Relaxed structures: KNaTiO3

A uniaxial stress strained KNaTiO3 along [010]. Positive strain is tensile. Indices refer to the conventional cell of the ordered crystal (C2/c). The atoms and the rest of the lattice relaxed, so that the only stress is the imposed one.

KNaTiO3 (C2/c), -3% uniaxial strain along [010], relaxed in PBEsol (VASP):
{"group": "C2/c", "cell": {"a": 5.809, "b": 10.658, "c": 5.471, "beta": 96.98}, "sites": [["K", "4e", 0, 0.262, 0.75], ["Na", "4e", 0, 0.4262, 0.25], ["O", "4e", 0, 0.2179, 0.25], ["O", "8f", 0.2139, 0.0243, 0.9964], ["Ti", "4e", 0, 0.0531, 0.25]]}

KNaTiO3 (C2/c), -1.5% uniaxial strain along [010], relaxed in PBEsol (VASP):
{"group": "C2/c", "cell": {"a": 5.784, "b": 10.823, "c": 5.455, "beta": 97.31}, "sites": [["K", "4e", 0, 0.2614, 0.75], ["Na", "4e", 0, 0.424, 0.25], ["O", "4e", 0, 0.216, 0.25], ["O", "8f", 0.2142, 0.0249, 0.9962], ["Ti", "4e", 0, 0.0531, 0.25]]}

KNaTiO3 (C2/c), +1.5% uniaxial strain along [010], relaxed in PBEsol (VASP):
{"group": "C2/c", "cell": {"a": 5.739, "b": 11.153, "c": 5.426, "beta": 97.73}, "sites": [["K", "4e", 0, 0.2598, 0.75], ["Na", "4e", 0, 0.4209, 0.25], ["O", "4e", 0, 0.2122, 0.25], ["O", "8f", 0.2149, 0.0255, 0.9957], ["Ti", "4e", 0, 0.053, 0.25]]}

KNaTiO3 (C2/c), +3% uniaxial strain along [010], relaxed in PBEsol (VASP):
{"group": "C2/c", "cell": {"a": 5.718, "b": 11.318, "c": 5.413, "beta": 97.82}, "sites": [["K", "4e", 0, 0.2588, 0.75], ["Na", "4e", 0, 0.42, 0.25], ["O", "4e", 0, 0.2102, 0.25], ["O", "8f", 0.2152, 0.0256, 0.9954], ["Ti", "4e", 0, 0.0529, 0.25]]}

KNaTiO3 (C2/c), +3% uniaxial strain along [010], other dimensions held, relaxed in PBEsol (VASP):
{"group": "C2/c", "cell": {"a": 5.761, "b": 11.318, "c": 5.441, "beta": 97.55}, "sites": [["K", "4e", 0, 0.2582, 0.75], ["Na", "4e", 0, 0.4209, 0.25], ["O", "4e", 0, 0.21, 0.25], ["O", "8f", 0.2141, 0.0245, 0.9954], ["Ti", "4e", 0, 0.0528, 0.25]]}
